Relaxed structures: Al8P7As

In Al8P7As, one Al atom in 16 (site 6 of 6) was replaced by Ga, Hg or Pb. All runs used one cell of 32 atoms, in which the atoms and the lattice relaxed.

Al8P7As (Amm2), relaxed in r2SCAN+rVV10:
{"group": "Amm2", "cell": {"a": 3.886, "b": 7.773, "c": 21.952}, "sites": [["Al", "2a", 0, 0, 0.1252], ["Al", "2a", 0, 0, 0.3766], ["Al", "2a", 0, 0, 0.6217], ["Al", "2a", 0, 0, 0.8745], ["Al", "4e", 0.5, 0.2443, 0.2516], ["Al", "4e", 0.5, 0.248, 0.9994], ["As", "2b", 0.5, 0, 0.6876], ["P", "2b", 0.5, 0, 0.1874], ["P", "2b", 0.5, 0, 0.4385], ["P", "2b", 0.5, 0, 0.9365], ["P", "4d", 0, 0.2472, 0.0614], ["P", "4d", 0, 0.2476, 0.3136]]}

Ga substituting for Al (site 6 of 6) in Al8P7As (Amm2), 1 in 16, relaxed in r2SCAN:
32
Lattice="0 7.7848 0 7.784 0 0 -3.892 3.8924 -10.9922" pbc="T T T"
P -1.946 5.817 -9.641
P 1.946 5.817 -9.642
P -1.946 9.752 -9.641
P 1.946 9.752 -9.642
Al -1.946 7.785 -8.315
Al 1.946 7.785 -8.317
Ga -1.946 3.892 -8.241
Al 1.946 3.892 -8.243
P 0 3.892 -6.872
P 3.892 3.892 -6.872
As 0 7.785 -6.868
As 3.892 7.785 -6.868
Al -0.002 1.991 -5.463
Al 3.894 1.991 -5.463
Al -0.002 5.794 -5.463
Al 3.894 5.794 -5.463
P 1.946 1.967 -4.101
P 5.838 1.966 -4.097
P 1.946 5.818 -4.101
P 5.838 5.819 -4.097
Al 1.946 7.785 -2.761
Al 5.838 7.785 -2.758
Al 1.946 3.892 -2.715
Al 5.838 3.892 -2.711
P 0.001 7.785 -1.396
P 3.891 7.785 -1.396
P 0.002 3.892 -1.35
P 3.89 3.892 -1.35
Al 0.001 1.929 -0.011
Al 3.891 1.929 -0.011
Al 0.001 5.856 -0.011
Al 3.891 5.856 -0.011

Ga substituting for Al (site 6 of 6) in Al8P7As (Amm2), 1 in 16, relaxed in PBEsol:
32
Lattice="0 7.7752 0 7.7743 0 0 -3.8872 3.8876 -10.9712" pbc="T T T"
P -1.944 5.806 -9.622
P 1.944 5.807 -9.624
P -1.944 9.745 -9.622
P 1.944 9.743 -9.624
Al -1.944 7.775 -8.304
Al 1.944 7.775 -8.305
Ga -1.944 3.888 -8.224
Al 1.944 3.888 -8.225
P -0.002 3.888 -6.862
P 3.889 3.888 -6.862
As 0 7.775 -6.854
As 3.887 7.775 -6.854
Al -0.002 1.991 -5.451
Al 3.89 1.991 -5.451
Al -0.002 5.784 -5.451
Al 3.89 5.784 -5.451
P 1.944 1.966 -4.093
P 5.831 1.965 -4.088
P 1.944 5.809 -4.093
P 5.831 5.81 -4.088
Al 1.944 7.775 -2.759
Al 5.831 7.775 -2.755
Al 1.944 3.888 -2.706
Al 5.831 3.888 -2.701
P 0.001 7.775 -1.397
P 3.886 7.775 -1.397
P 0.003 3.888 -1.343
P 3.884 3.888 -1.343
Al 0.001 1.924 -0.011
Al 3.886 1.924 -0.011
Al 0.001 5.851 -0.011
Al 3.886 5.851 -0.011

Ga substituting for Al (site 6 of 6) in Al8P7As (Amm2), 1 in 16, relaxed in r2SCAN+rVV10:
32
Lattice="0 7.7707 0 7.7699 0 0 -3.885 3.8853 -10.9713" pbc="T T T"
P -1.942 5.805 -9.622
P 1.942 5.806 -9.623
P -1.942 9.736 -9.622
P 1.942 9.735 -9.623
Al -1.942 7.771 -8.3
Al 1.942 7.771 -8.301
Ga -1.942 3.885 -8.225
Al 1.942 3.885 -8.227
P -0.001 3.885 -6.86
P 3.886 3.885 -6.86
As 0 7.771 -6.855
As 3.885 7.771 -6.855
Al -0.002 1.987 -5.453
Al 3.887 1.987 -5.453
Al -0.002 5.783 -5.453
Al 3.887 5.783 -5.453
P 1.942 1.963 -4.094
P 5.827 1.962 -4.09
P 1.942 5.807 -4.094
P 5.827 5.808 -4.09
Al 1.942 7.771 -2.757
Al 5.827 7.771 -2.753
Al 1.942 3.885 -2.709
Al 5.827 3.885 -2.705
P 0.001 7.771 -1.395
P 3.884 7.771 -1.395
P 0.002 3.885 -1.346
P 3.883 3.885 -1.346
Al 0.001 1.925 -0.01
Al 3.884 1.925 -0.01
Al 0.001 5.846 -0.01
Al 3.884 5.846 -0.01

Hg substituting for Al (site 6 of 6) in Al8P7As (Amm2), 1 in 16, spin-polarized, relaxed in r2SCAN:
32
Lattice="0 7.7756 0 7.7816 0 0 -3.8908 3.8878 -11.1476" pbc="T T T"
P -1.945 5.918 -9.888
P -1.945 9.633 -9.888
P 1.945 5.818 -9.778
P 1.945 9.733 -9.778
Hg -1.945 3.888 -8.352
Al 1.945 3.888 -8.375
Al -1.945 7.776 -8.414
Al 1.945 7.776 -8.435
As 0.009 7.776 -6.967
As 3.882 7.776 -6.967
P 0.112 3.888 -6.862
P 3.779 3.888 -6.862
Al 0.028 1.965 -5.51
Al 3.863 1.965 -5.51
Al 0.028 5.811 -5.51
Al 3.863 5.811 -5.51
P 5.836 1.945 -4.178
P 5.836 5.831 -4.178
P 1.945 1.931 -4.104
P 1.945 5.844 -4.104
Al 1.945 3.888 -2.752
Al 5.836 3.888 -2.817
Al 5.836 7.776 -2.796
Al 1.945 7.776 -2.732
P -0.031 3.888 -1.425
P 3.922 3.888 -1.425
P -0.017 7.776 -1.395
P 3.908 7.776 -1.395
Al 3.914 1.955 -0.039
Al 7.759 1.955 -0.039
Al 3.914 5.82 -0.039
Al 7.759 5.82 -0.039

Hg substituting for Al (site 6 of 6) in Al8P7As (Amm2), 1 in 16, spin-polarized, relaxed in PBEsol:
32
Lattice="0 7.762 0 7.7634 0 0 -3.8817 3.881 -11.1295" pbc="T T T"
P -1.941 5.893 -9.862
P -1.941 9.631 -9.862
P 1.941 5.806 -9.762
P 1.941 9.718 -9.762
Al 1.941 3.881 -8.36
Al -1.941 7.762 -8.409
Al 1.941 7.762 -8.426
Hg -1.941 3.881 -8.339
As 0.009 7.762 -6.956
As 3.873 7.762 -6.956
P 0.099 3.881 -6.862
P 3.783 3.881 -6.862
Al 0.029 1.965 -5.503
Al 3.853 1.965 -5.503
Al 0.029 5.797 -5.503
Al 3.853 5.797 -5.503
P 5.823 1.942 -4.172
P 5.823 5.82 -4.172
P 1.941 1.929 -4.096
P 1.941 5.833 -4.096
Al 5.823 3.881 -2.813
Al 5.823 7.762 -2.793
Al 1.941 3.881 -2.744
Al 1.941 7.762 -2.726
P -0.032 3.881 -1.42
P 3.913 3.881 -1.42
P -0.019 7.762 -1.393
P 3.9 7.762 -1.393
Al 3.903 1.951 -0.037
Al 7.743 1.951 -0.037
Al 3.903 5.811 -0.037
Al 7.743 5.811 -0.037

Hg substituting for Al (site 6 of 6) in Al8P7As (Amm2), 1 in 16, spin-polarized, relaxed in r2SCAN+rVV10:
32
Lattice="0 7.7601 0 7.7648 0 0 -3.8824 3.8801 -11.1279" pbc="T T T"
P -1.941 5.904 -9.868
P -1.941 9.616 -9.868
P 1.941 5.807 -9.76
P 1.941 9.714 -9.76
Al 1.941 3.88 -8.361
Al -1.941 7.76 -8.4
Al 1.941 7.76 -8.42
Hg -1.941 3.88 -8.338
As 0.009 7.76 -6.955
As 3.874 7.76 -6.955
P 0.11 3.88 -6.852
P 3.773 3.88 -6.852
Al 0.028 1.961 -5.502
Al 3.855 1.961 -5.502
Al 0.028 5.799 -5.502
Al 3.855 5.799 -5.502
P 5.824 1.941 -4.171
P 5.824 5.819 -4.171
P 1.941 1.927 -4.097
P 1.941 5.833 -4.097
Al 5.824 3.88 -2.812
Al 5.824 7.76 -2.791
Al 1.941 3.88 -2.747
Al 1.941 7.76 -2.726
P -0.031 3.88 -1.422
P 3.914 3.88 -1.422
P -0.018 7.76 -1.392
P 3.9 7.76 -1.392
Al 3.905 1.951 -0.038
Al 7.742 1.951 -0.038
Al 3.905 5.809 -0.038
Al 7.742 5.809 -0.038

Pb substituting for Al (site 6 of 6) in Al8P7As (Amm2), 1 in 16, relaxed in r2SCAN:
32
Lattice="0 7.8392 0 7.8548 0 0 -3.9274 3.9196 -11.0994" pbc="T T T"
P -1.964 6.041 -9.906
P -1.964 9.637 -9.906
P 1.964 5.87 -9.738
P 1.964 9.809 -9.738
Al -1.964 7.839 -8.405
Al 1.964 7.839 -8.396
Pb -1.964 3.92 -8.273
Al 1.964 3.92 -8.349
As 0.002 7.839 -6.947
As 3.925 7.839 -6.947
P 0.244 3.92 -6.76
P 3.683 3.92 -6.76
Al 0.047 1.959 -5.467
Al 3.881 1.959 -5.467
Al 0.047 5.88 -5.467
Al 3.881 5.88 -5.467
P 5.891 1.957 -4.175
P 5.891 5.882 -4.175
P 1.964 1.929 -4.059
P 1.964 5.91 -4.059
Al 5.891 3.92 -2.829
Al 5.891 7.839 -2.791
Al 1.964 3.92 -2.739
Al 1.964 7.839 -2.686
P -0.043 3.92 -1.44
P 3.971 3.92 -1.44
P -0.029 7.839 -1.383
P 3.956 7.839 -1.383
Al 3.967 1.982 -0.059
Al 7.815 1.982 -0.059
Al 3.967 5.857 -0.059
Al 7.815 5.857 -0.059

Pb substituting for Al (site 6 of 6) in Al8P7As (Amm2), 1 in 16, relaxed in PBEsol:
32
Lattice="0 7.8251 0 7.8408 0 0 -3.9204 3.9126 -11.0744" pbc="T T T"
P -1.96 6.023 -9.88
P -1.96 9.627 -9.88
P 1.96 5.861 -9.72
P 1.96 9.79 -9.72
Al -1.96 7.825 -8.386
Al 1.96 7.825 -8.38
Al 1.96 3.913 -8.344
Pb -1.96 3.913 -8.246
As 0.002 7.825 -6.93
As 3.918 7.825 -6.93
P 0.25 3.913 -6.748
P 3.671 3.913 -6.748
Al 0.049 1.956 -5.453
Al 3.872 1.956 -5.453
Al 0.049 5.869 -5.453
Al 3.872 5.869 -5.453
P 5.881 1.955 -4.169
P 5.881 5.87 -4.169
P 1.96 1.926 -4.045
P 1.96 5.899 -4.045
Al 5.881 3.913 -2.824
Al 5.881 7.825 -2.79
Al 1.96 3.913 -2.73
Al 1.96 7.825 -2.674
P -0.043 3.913 -1.435
P 3.963 3.913 -1.435
P -0.032 7.825 -1.381
P 3.952 7.825 -1.381
Al 3.96 1.977 -0.06
Al 7.801 1.977 -0.06
Al 3.96 5.848 -0.06
Al 7.801 5.848 -0.06

Pb substituting for Al (site 6 of 6) in Al8P7As (Amm2), 1 in 16, relaxed in r2SCAN+rVV10:
32
Lattice="0 7.8231 0 7.8399 0 0 -3.9199 3.9115 -11.0762" pbc="T T T"
P -1.96 6.026 -9.883
P -1.96 9.62 -9.883
P 1.96 5.858 -9.718
P 1.96 9.788 -9.718
Al -1.96 7.823 -8.387
Al 1.96 7.823 -8.378
Pb -1.96 3.912 -8.252
Al 1.96 3.912 -8.335
As 0.002 7.823 -6.933
As 3.918 7.823 -6.933
P 0.246 3.912 -6.747
P 3.674 3.912 -6.747
Al 0.047 1.954 -5.456
Al 3.873 1.954 -5.456
Al 0.047 5.869 -5.456
Al 3.873 5.869 -5.456
P 5.88 1.953 -4.169
P 5.88 5.87 -4.169
P 1.96 1.924 -4.05
P 1.96 5.899 -4.05
Al 5.88 3.912 -2.825
Al 5.88 7.823 -2.787
Al 1.96 3.912 -2.733
Al 1.96 7.823 -2.678
P -0.043 3.912 -1.437
P 3.963 3.912 -1.437
P -0.03 7.823 -1.38
P 3.95 7.823 -1.38
Al 3.959 1.978 -0.059
Al 7.8 1.978 -0.059
Al 3.959 5.846 -0.059
Al 7.8 5.846 -0.059
